Relaxed structures: CdHg3Zn4S8

In CdHg3Zn4S8, every S atom was replaced by Se or Te. Each began in the structure of CdHg3Zn4S8, and the atoms and the lattice relaxed within its symmetry.

CdHg3Zn4S8 (P3m1), relaxed in PBEsol (our DFT code):
{"group": "P3m1", "cell": {"a": 3.946, "c": 26.179}, "sites": [["Cd", "1a", 0, 0, 0.8866], ["Hg", "1a", 0, 0, 0.2524], ["Hg", "1a", 0, 0, 0.6176], ["Hg", "1c", "2/3", "1/3", 0.7533], ["S", "1a", 0, 0, 0.3481], ["S", "1a", 0, 0, 0.7128], ["S", "1a", 0, 0, 0.9824], ["S", "1b", "1/3", "2/3", 0.0978], ["S", "1b", "1/3", "2/3", 0.5777], ["S", "1c", "2/3", "1/3", 0.2122], ["S", "1c", "2/3", "1/3", 0.4632], ["S", "1c", "2/3", "1/3", 0.8486], ["Zn", "1b", "1/3", "2/3", 0.0093], ["Zn", "1b", "1/3", "2/3", 0.4896], ["Zn", "1c", "2/3", "1/3", 0.1242], ["Zn", "1c", "2/3", "1/3", 0.3746]]}

CdHg3Zn4S8 (P3m1), relaxed in SOGGA (VASP):
{"group": "P3m1", "cell": {"a": 3.934, "c": 26.116}, "sites": [["Cd", "1a", 0, 0, 0.8869], ["Hg", "1a", 0, 0, 0.2525], ["Hg", "1a", 0, 0, 0.6174], ["Hg", "1c", "2/3", "1/3", 0.7532], ["S", "1a", 0, 0, 0.3482], ["S", "1a", 0, 0, 0.7126], ["S", "1a", 0, 0, 0.9828], ["S", "1b", "1/3", "2/3", 0.098], ["S", "1b", "1/3", "2/3", 0.5774], ["S", "1c", "2/3", "1/3", 0.2122], ["S", "1c", "2/3", "1/3", 0.4631], ["S", "1c", "2/3", "1/3", 0.8486], ["Zn", "1b", "1/3", "2/3", 0.0095], ["Zn", "1b", "1/3", "2/3", 0.4893], ["Zn", "1c", "2/3", "1/3", 0.1242], ["Zn", "1c", "2/3", "1/3", 0.3745]]}

CdHg3Zn4S8 (P3m1), relaxed in r2SCAN+rVV10 (our DFT code):
{"group": "P3m1", "cell": {"a": 3.949, "c": 26.346}, "sites": [["Cd", "1a", 0, 0, 0.8871], ["Hg", "1a", 0, 0, 0.2528], ["Hg", "1a", 0, 0, 0.6177], ["Hg", "1c", "2/3", "1/3", 0.7536], ["S", "1a", 0, 0, 0.3482], ["S", "1a", 0, 0, 0.7124], ["S", "1a", 0, 0, 0.9827], ["S", "1b", "1/3", "2/3", 0.0977], ["S", "1b", "1/3", "2/3", 0.5769], ["S", "1c", "2/3", "1/3", 0.2118], ["S", "1c", "2/3", "1/3", 0.4628], ["S", "1c", "2/3", "1/3", 0.8486], ["Zn", "1b", "1/3", "2/3", 0.0097], ["Zn", "1b", "1/3", "2/3", 0.4894], ["Zn", "1c", "2/3", "1/3", 0.1243], ["Zn", "1c", "2/3", "1/3", 0.3747]]}

CdHg3Zn4S8 (P3m1), relaxed in r2SCANh (our DFT code):
{"group": "P3m1", "cell": {"a": 3.97, "c": 26.366}, "sites": [["Cd", "1a", 0, 0, 0.8864], ["Hg", "1a", 0, 0, 0.2524], ["Hg", "1a", 0, 0, 0.6176], ["Hg", "1c", "2/3", "1/3", 0.7531], ["S", "1a", 0, 0, 0.3481], ["S", "1a", 0, 0, 0.7128], ["S", "1a", 0, 0, 0.9823], ["S", "1b", "1/3", "2/3", 0.0978], ["S", "1b", "1/3", "2/3", 0.5777], ["S", "1c", "2/3", "1/3", 0.2123], ["S", "1c", "2/3", "1/3", 0.4631], ["S", "1c", "2/3", "1/3", 0.8484], ["Zn", "1b", "1/3", "2/3", 0.0095], ["Zn", "1b", "1/3", "2/3", 0.4898], ["Zn", "1c", "2/3", "1/3", 0.1244], ["Zn", "1c", "2/3", "1/3", 0.3747]]}

CdHg3Zn4S8 (P3m1), relaxed in LDA (CP2K):
{"group": "P3m1", "cell": {"a": 3.91, "c": 26.016}, "sites": [["Cd", "1a", 0, 0, 0.8872], ["Hg", "1a", 0, 0, 0.2526], ["Hg", "1a", 0, 0, 0.6173], ["Hg", "1c", "2/3", "1/3", 0.7531], ["S", "1a", 0, 0, 0.3483], ["S", "1a", 0, 0, 0.7123], ["S", "1a", 0, 0, 0.9832], ["S", "1b", "1/3", "2/3", 0.0981], ["S", "1b", "1/3", "2/3", 0.577], ["S", "1c", "2/3", "1/3", 0.2121], ["S", "1c", "2/3", "1/3", 0.4629], ["S", "1c", "2/3", "1/3", 0.8483], ["Zn", "1b", "1/3", "2/3", 0.0098], ["Zn", "1b", "1/3", "2/3", 0.4892], ["Zn", "1c", "2/3", "1/3", 0.1243], ["Zn", "1c", "2/3", "1/3", 0.3745]]}

CdHg3Zn4Se8 (P3m1), relaxed in PBEsol (our DFT code):
{"group": "P3m1", "cell": {"a": 4.141, "c": 27.368}, "sites": [["Cd", "1a", 0, 0, 0.8858], ["Hg", "1a", 0, 0, 0.2519], ["Hg", "1a", 0, 0, 0.6179], ["Hg", "1c", "2/3", "1/3", 0.7528], ["Se", "1a", 0, 0, 0.348], ["Se", "1a", 0, 0, 0.7134], ["Se", "1a", 0, 0, 0.9815], ["Se", "1b", "1/3", "2/3", 0.0977], ["Se", "1b", "1/3", "2/3", 0.5791], ["Se", "1c", "2/3", "1/3", 0.2129], ["Se", "1c", "2/3", "1/3", 0.4638], ["Se", "1c", "2/3", "1/3", 0.8484], ["Zn", "1b", "1/3", "2/3", 0.0085], ["Zn", "1b", "1/3", "2/3", 0.4901], ["Zn", "1c", "2/3", "1/3", 0.1241], ["Zn", "1c", "2/3", "1/3", 0.3744]]}

CdHg3Zn4Se8 (P3m1), relaxed in SOGGA (VASP):
{"group": "P3m1", "cell": {"a": 4.13, "c": 27.3}, "sites": [["Cd", "1a", 0, 0, 0.886], ["Hg", "1a", 0, 0, 0.252], ["Hg", "1a", 0, 0, 0.6178], ["Hg", "1c", "2/3", "1/3", 0.7527], ["Se", "1a", 0, 0, 0.3481], ["Se", "1a", 0, 0, 0.7132], ["Se", "1a", 0, 0, 0.9818], ["Se", "1b", "1/3", "2/3", 0.0979], ["Se", "1b", "1/3", "2/3", 0.5789], ["Se", "1c", "2/3", "1/3", 0.213], ["Se", "1c", "2/3", "1/3", 0.4637], ["Se", "1c", "2/3", "1/3", 0.8483], ["Zn", "1b", "1/3", "2/3", 0.0087], ["Zn", "1b", "1/3", "2/3", 0.4898], ["Zn", "1c", "2/3", "1/3", 0.1242], ["Zn", "1c", "2/3", "1/3", 0.3743]]}

CdHg3Zn4Se8 (P3m1), relaxed in r2SCAN+rVV10 (our DFT code):
{"group": "P3m1", "cell": {"a": 4.141, "c": 27.473}, "sites": [["Cd", "1a", 0, 0, 0.886], ["Hg", "1a", 0, 0, 0.2523], ["Hg", "1a", 0, 0, 0.618], ["Hg", "1c", "2/3", "1/3", 0.7529], ["Se", "1a", 0, 0, 0.348], ["Se", "1a", 0, 0, 0.7131], ["Se", "1a", 0, 0, 0.9818], ["Se", "1b", "1/3", "2/3", 0.0977], ["Se", "1b", "1/3", "2/3", 0.5785], ["Se", "1c", "2/3", "1/3", 0.2126], ["Se", "1c", "2/3", "1/3", 0.4635], ["Se", "1c", "2/3", "1/3", 0.8484], ["Zn", "1b", "1/3", "2/3", 0.0088], ["Zn", "1b", "1/3", "2/3", 0.4901], ["Zn", "1c", "2/3", "1/3", 0.1242], ["Zn", "1c", "2/3", "1/3", 0.3745]]}

CdHg3Zn4Se8 (P3m1), relaxed in r2SCANh (our DFT code):
{"group": "P3m1", "cell": {"a": 4.162, "c": 27.517}, "sites": [["Cd", "1a", 0, 0, 0.8854], ["Hg", "1a", 0, 0, 0.252], ["Hg", "1a", 0, 0, 0.618], ["Hg", "1c", "2/3", "1/3", 0.7525], ["Se", "1a", 0, 0, 0.3479], ["Se", "1a", 0, 0, 0.7134], ["Se", "1a", 0, 0, 0.9814], ["Se", "1b", "1/3", "2/3", 0.0976], ["Se", "1b", "1/3", "2/3", 0.5793], ["Se", "1c", "2/3", "1/3", 0.213], ["Se", "1c", "2/3", "1/3", 0.4638], ["Se", "1c", "2/3", "1/3", 0.8482], ["Zn", "1b", "1/3", "2/3", 0.0086], ["Zn", "1b", "1/3", "2/3", 0.4905], ["Zn", "1c", "2/3", "1/3", 0.1243], ["Zn", "1c", "2/3", "1/3", 0.3746]]}

CdHg3Zn4Se8 (P3m1), relaxed in LDA (CP2K):
{"group": "P3m1", "cell": {"a": 4.106, "c": 27.18}, "sites": [["Cd", "1a", 0, 0, 0.8861], ["Hg", "1a", 0, 0, 0.252], ["Hg", "1a", 0, 0, 0.6179], ["Hg", "1c", "2/3", "1/3", 0.7528], ["Se", "1a", 0, 0, 0.348], ["Se", "1a", 0, 0, 0.7133], ["Se", "1a", 0, 0, 0.9818], ["Se", "1b", "1/3", "2/3", 0.0978], ["Se", "1b", "1/3", "2/3", 0.5789], ["Se", "1c", "2/3", "1/3", 0.2128], ["Se", "1c", "2/3", "1/3", 0.4637], ["Se", "1c", "2/3", "1/3", 0.8484], ["Zn", "1b", "1/3", "2/3", 0.0086], ["Zn", "1b", "1/3", "2/3", 0.49], ["Zn", "1c", "2/3", "1/3", 0.1241], ["Zn", "1c", "2/3", "1/3", 0.3743]]}

CdHg3Zn4Te8 (P3m1), relaxed in PBEsol (our DFT code):
{"group": "P3m1", "cell": {"a": 4.438, "c": 29.164}, "sites": [["Cd", "1a", 0, 0, 0.8837], ["Hg", "1a", 0, 0, 0.2514], ["Hg", "1a", 0, 0, 0.6188], ["Hg", "1c", "2/3", "1/3", 0.7514], ["Te", "1a", 0, 0, 0.3474], ["Te", "1a", 0, 0, 0.7143], ["Te", "1a", 0, 0, 0.9796], ["Te", "1b", "1/3", "2/3", 0.0974], ["Te", "1b", "1/3", "2/3", 0.582], ["Te", "1c", "2/3", "1/3", 0.2144], ["Te", "1c", "2/3", "1/3", 0.4649], ["Te", "1c", "2/3", "1/3", 0.8472], ["Zn", "1b", "1/3", "2/3", 0.0071], ["Zn", "1b", "1/3", "2/3", 0.492], ["Zn", "1c", "2/3", "1/3", 0.1245], ["Zn", "1c", "2/3", "1/3", 0.3744]]}

CdHg3Zn4Te8 (P3m1), relaxed in SOGGA (VASP):
{"group": "P3m1", "cell": {"a": 4.422, "c": 29.039}, "sites": [["Cd", "1a", 0, 0, 0.8837], ["Hg", "1a", 0, 0, 0.2515], ["Hg", "1a", 0, 0, 0.6187], ["Hg", "1c", "2/3", "1/3", 0.7512], ["Te", "1a", 0, 0, 0.3475], ["Te", "1a", 0, 0, 0.7142], ["Te", "1a", 0, 0, 0.9798], ["Te", "1b", "1/3", "2/3", 0.0975], ["Te", "1b", "1/3", "2/3", 0.5819], ["Te", "1c", "2/3", "1/3", 0.2145], ["Te", "1c", "2/3", "1/3", 0.4649], ["Te", "1c", "2/3", "1/3", 0.8471], ["Zn", "1b", "1/3", "2/3", 0.0071], ["Zn", "1b", "1/3", "2/3", 0.4919], ["Zn", "1c", "2/3", "1/3", 0.1245], ["Zn", "1c", "2/3", "1/3", 0.3744]]}

CdHg3Zn4Te8 (P3m1), relaxed in r2SCAN+rVV10 (our DFT code):
{"group": "P3m1", "cell": {"a": 4.446, "c": 29.279}, "sites": [["Cd", "1a", 0, 0, 0.8838], ["Hg", "1a", 0, 0, 0.2516], ["Hg", "1a", 0, 0, 0.6188], ["Hg", "1c", "2/3", "1/3", 0.7514], ["Te", "1a", 0, 0, 0.3474], ["Te", "1a", 0, 0, 0.7141], ["Te", "1a", 0, 0, 0.9798], ["Te", "1b", "1/3", "2/3", 0.0974], ["Te", "1b", "1/3", "2/3", 0.5817], ["Te", "1c", "2/3", "1/3", 0.2143], ["Te", "1c", "2/3", "1/3", 0.4647], ["Te", "1c", "2/3", "1/3", 0.847], ["Zn", "1b", "1/3", "2/3", 0.0073], ["Zn", "1b", "1/3", "2/3", 0.492], ["Zn", "1c", "2/3", "1/3", 0.1246], ["Zn", "1c", "2/3", "1/3", 0.3745]]}

CdHg3Zn4Te8 (P3m1), relaxed in r2SCANh (our DFT code):
{"group": "P3m1", "cell": {"a": 4.469, "c": 29.376}, "sites": [["Cd", "1a", 0, 0, 0.8833], ["Hg", "1a", 0, 0, 0.2514], ["Hg", "1a", 0, 0, 0.6189], ["Hg", "1c", "2/3", "1/3", 0.751], ["Te", "1a", 0, 0, 0.3473], ["Te", "1a", 0, 0, 0.7143], ["Te", "1a", 0, 0, 0.9794], ["Te", "1b", "1/3", "2/3", 0.0973], ["Te", "1b", "1/3", "2/3", 0.5823], ["Te", "1c", "2/3", "1/3", 0.2146], ["Te", "1c", "2/3", "1/3", 0.465], ["Te", "1c", "2/3", "1/3", 0.8468], ["Zn", "1b", "1/3", "2/3", 0.0071], ["Zn", "1b", "1/3", "2/3", 0.4924], ["Zn", "1c", "2/3", "1/3", 0.1247], ["Zn", "1c", "2/3", "1/3", 0.3746]]}

CdHg3Zn4Te8 (P3m1), relaxed in LDA (CP2K):
{"group": "P3m1", "cell": {"a": 4.409, "c": 28.992}, "sites": [["Cd", "1a", 0, 0, 0.884], ["Hg", "1a", 0, 0, 0.2514], ["Hg", "1a", 0, 0, 0.6188], ["Hg", "1c", "2/3", "1/3", 0.7516], ["Te", "1a", 0, 0, 0.3475], ["Te", "1a", 0, 0, 0.7143], ["Te", "1a", 0, 0, 0.98], ["Te", "1b", "1/3", "2/3", 0.0974], ["Te", "1b", "1/3", "2/3", 0.5817], ["Te", "1c", "2/3", "1/3", 0.2141], ["Te", "1c", "2/3", "1/3", 0.4647], ["Te", "1c", "2/3", "1/3", 0.8474], ["Zn", "1b", "1/3", "2/3", 0.0071], ["Zn", "1b", "1/3", "2/3", 0.4918], ["Zn", "1c", "2/3", "1/3", 0.1243], ["Zn", "1c", "2/3", "1/3", 0.3744]]}

CdHg3Zn4Se8 (P3m1), held on the lattice of CdHg3Zn4S8, relaxed in r2SCAN (our DFT code):
{"group": "P3m1", "cell": {"a": 3.972, "c": 26.426}, "sites": [["Cd", "1a", 0, 0, 0.8883], ["Hg", "1a", 0, 0, 0.2534], ["Hg", "1a", 0, 0, 0.6179], ["Hg", "1c", "2/3", "1/3", 0.7544], ["Se", "1a", 0, 0, 0.3486], ["Se", "1a", 0, 0, 0.7125], ["Se", "1a", 0, 0, 0.9835], ["Se", "1b", "1/3", "2/3", 0.0981], ["Se", "1b", "1/3", "2/3", 0.5764], ["Se", "1c", "2/3", "1/3", 0.2116], ["Se", "1c", "2/3", "1/3", 0.4628], ["Se", "1c", "2/3", "1/3", 0.8492], ["Zn", "1b", "1/3", "2/3", 0.009], ["Zn", "1b", "1/3", "2/3", 0.4879], ["Zn", "1c", "2/3", "1/3", 0.1231], ["Zn", "1c", "2/3", "1/3", 0.3736]]}

CdHg3Zn4Se8 (P3m1), held on the lattice of CdHg3Zn4S8, relaxed in PBEsol (our DFT code):
{"group": "P3m1", "cell": {"a": 3.946, "c": 26.179}, "sites": [["Cd", "1a", 0, 0, 0.8884], ["Hg", "1a", 0, 0, 0.2532], ["Hg", "1a", 0, 0, 0.6178], ["Hg", "1c", "2/3", "1/3", 0.7544], ["Se", "1a", 0, 0, 0.3488], ["Se", "1a", 0, 0, 0.7126], ["Se", "1a", 0, 0, 0.9837], ["Se", "1b", "1/3", "2/3", 0.0983], ["Se", "1b", "1/3", "2/3", 0.5766], ["Se", "1c", "2/3", "1/3", 0.2117], ["Se", "1c", "2/3", "1/3", 0.463], ["Se", "1c", "2/3", "1/3", 0.8494], ["Zn", "1b", "1/3", "2/3", 0.0088], ["Zn", "1b", "1/3", "2/3", 0.4876], ["Zn", "1c", "2/3", "1/3", 0.1229], ["Zn", "1c", "2/3", "1/3", 0.3734]]}

CdHg3Zn4Se8 (P3m1), held on the lattice of CdHg3Zn4S8, relaxed in SOGGA (VASP):
{"group": "P3m1", "cell": {"a": 3.934, "c": 26.117}, "sites": [["Cd", "1a", 0, 0, 0.8887], ["Hg", "1a", 0, 0, 0.2533], ["Hg", "1a", 0, 0, 0.6176], ["Hg", "1c", "2/3", "1/3", 0.7544], ["Se", "1a", 0, 0, 0.3489], ["Se", "1a", 0, 0, 0.7125], ["Se", "1a", 0, 0, 0.9841], ["Se", "1b", "1/3", "2/3", 0.0985], ["Se", "1b", "1/3", "2/3", 0.5762], ["Se", "1c", "2/3", "1/3", 0.2116], ["Se", "1c", "2/3", "1/3", 0.4629], ["Se", "1c", "2/3", "1/3", 0.8494], ["Zn", "1b", "1/3", "2/3", 0.009], ["Zn", "1b", "1/3", "2/3", 0.4873], ["Zn", "1c", "2/3", "1/3", 0.1228], ["Zn", "1c", "2/3", "1/3", 0.3733]]}

CdHg3Zn4Se8 (P3m1), held on the lattice of CdHg3Zn4S8, relaxed in r2SCAN+rVV10 (our DFT code):
{"group": "P3m1", "cell": {"a": 3.949, "c": 26.346}, "sites": [["Cd", "1a", 0, 0, 0.8886], ["Hg", "1a", 0, 0, 0.2536], ["Hg", "1a", 0, 0, 0.618], ["Hg", "1c", "2/3", "1/3", 0.7546], ["Se", "1a", 0, 0, 0.3487], ["Se", "1a", 0, 0, 0.7124], ["Se", "1a", 0, 0, 0.9836], ["Se", "1b", "1/3", "2/3", 0.0981], ["Se", "1b", "1/3", "2/3", 0.5761], ["Se", "1c", "2/3", "1/3", 0.2114], ["Se", "1c", "2/3", "1/3", 0.4627], ["Se", "1c", "2/3", "1/3", 0.8492], ["Zn", "1b", "1/3", "2/3", 0.0091], ["Zn", "1b", "1/3", "2/3", 0.4878], ["Zn", "1c", "2/3", "1/3", 0.1231], ["Zn", "1c", "2/3", "1/3", 0.3736]]}

CdHg3Zn4Se8 (P3m1), held on the lattice of CdHg3Zn4S8, relaxed in r2SCANh (our DFT code):
{"group": "P3m1", "cell": {"a": 3.97, "c": 26.366}, "sites": [["Cd", "1a", 0, 0, 0.8878], ["Hg", "1a", 0, 0, 0.2532], ["Hg", "1a", 0, 0, 0.6179], ["Hg", "1c", "2/3", "1/3", 0.754], ["Se", "1a", 0, 0, 0.3486], ["Se", "1a", 0, 0, 0.7127], ["Se", "1a", 0, 0, 0.9832], ["Se", "1b", "1/3", "2/3", 0.0981], ["Se", "1b", "1/3", "2/3", 0.577], ["Se", "1c", "2/3", "1/3", 0.2119], ["Se", "1c", "2/3", "1/3", 0.463], ["Se", "1c", "2/3", "1/3", 0.849], ["Zn", "1b", "1/3", "2/3", 0.0088], ["Zn", "1b", "1/3", "2/3", 0.4882], ["Zn", "1c", "2/3", "1/3", 0.1232], ["Zn", "1c", "2/3", "1/3", 0.3737]]}

CdHg3Zn4Se8 (P3m1), held on the lattice of CdHg3Zn4S8, relaxed in LDA (CP2K):
{"group": "P3m1", "cell": {"a": 3.91, "c": 26.016}, "sites": [["Cd", "1a", 0, 0, 0.8887], ["Hg", "1a", 0, 0, 0.2533], ["Hg", "1a", 0, 0, 0.6178], ["Hg", "1c", "2/3", "1/3", 0.7545], ["Se", "1a", 0, 0, 0.3488], ["Se", "1a", 0, 0, 0.7125], ["Se", "1a", 0, 0, 0.9839], ["Se", "1b", "1/3", "2/3", 0.0983], ["Se", "1b", "1/3", "2/3", 0.5762], ["Se", "1c", "2/3", "1/3", 0.2116], ["Se", "1c", "2/3", "1/3", 0.4628], ["Se", "1c", "2/3", "1/3", 0.8495], ["Zn", "1b", "1/3", "2/3", 0.009], ["Zn", "1b", "1/3", "2/3", 0.4874], ["Zn", "1c", "2/3", "1/3", 0.1229], ["Zn", "1c", "2/3", "1/3", 0.3733]]}
